Relaxed structures: GaAl2As2Sb

In GaAl2As2Sb, every Ga atom was replaced by B or In. Each began in the structure of GaAl2As2Sb, and the atoms and the lattice relaxed within its symmetry.

InAl2As2Sb (Imm2), held on the lattice of GaAl2As2Sb, relaxed in PBEsol (VASP):
{"group": "Imm2", "cell": {"a": 4.128, "b": 12.371, "c": 5.821}, "sites": [["Al", "4d", 0, 0.3219, 0.013], ["As", "4d", 0, 0.1769, 0.7367], ["In", "2a", 0, 0, 0.9736], ["Sb", "2b", 0, 0.5, 0.777]]}
